Computed properties of TiSi5Mo2Ru4 (I4/mmm)

This crystal was derived from Ti3MoRu2 (P4/mmm) by replacing 83.3% of the Ti by Si in an ordered pattern.

Method
Our DFT code relaxed the cell in r2SCAN, with our DFT code's soft PAW datasets, plane waves to 500 eV, Gaussian smearing of 0.1 eV. That geometry also served for rVV10 (VASP). A copy was also relaxed with PBEsol (our DFT code) and the machine-learned potential SevenNet-0.

Computing times, on virtual CPUs of a shared AMD EPYC server
Method | k-points | One run
r2SCAN (our DFT code) | 8×8×8 | 78 s on 1 CPU
PBEsol (our DFT code) | 8×8×8 | 58 s on 1 CPU
rVV10 (VASP) | 8×8×8 | not given
SevenNet-0 | n/a | under 1 s on 1 CPU
One run is the wall time to compute the 12-atom cell from scratch, at fixed geometry with those k-points, plus any analysis of its bands, orbitals and charges, which differs between methods.

The density of states is a broadened average over interpolated bands, and can be 20% or more from the value at the Fermi level itself.

Structure
The crystal is tetragonal (I4/mmm). Its primitive cell in fractional coordinates:
a, b, c = 4.176, 4.176, 9.503 Å; α, β, γ = 102.69°, 102.69°, 90°
Si 0 0 0
Si 0.1631 0.1631 0.3261
Si 0.6625 0.6625 0.325
Si 0.3375 0.3375 0.675
Si 0.8369 0.8369 0.6739
Ti 0.5 0.5 0
Mo 0.25 0.75 0.5
Mo 0.75 0.25 0.5
Ru 0.0847 0.5847 0.1693
Ru 0.5847 0.0847 0.1693
Ru 0.4153 0.9153 0.8307
Ru 0.9153 0.4153 0.8307

Properties
Formation energy (eV/atom): r2SCAN gives −0.549, PBEsol gives −0.603, SevenNet-0 gives −0.687
Volume per atom (Å³): r2SCAN gives 13.13, PBEsol gives 13.02, SevenNet-0 gives 13.28
Bulk modulus (GPa): PBEsol gives 258, SevenNet-0 gives 247
Density of states within 0.4 eV of E_F (states/eV per atom): r2SCAN gives 0.48, PBEsol gives 0.50, rVV10 gives 0.52

It has no band gap in r2SCAN, and the states at the Fermi level are mainly Mo d and Ru d.

Stability
At 0 K, PBEsol finds no imaginary vibration at the zone centre. Its r2SCAN energy of mixing from Ti3MoRu2 and Si3MoRu2 in the P4/mmm structure is −86 meV/atom.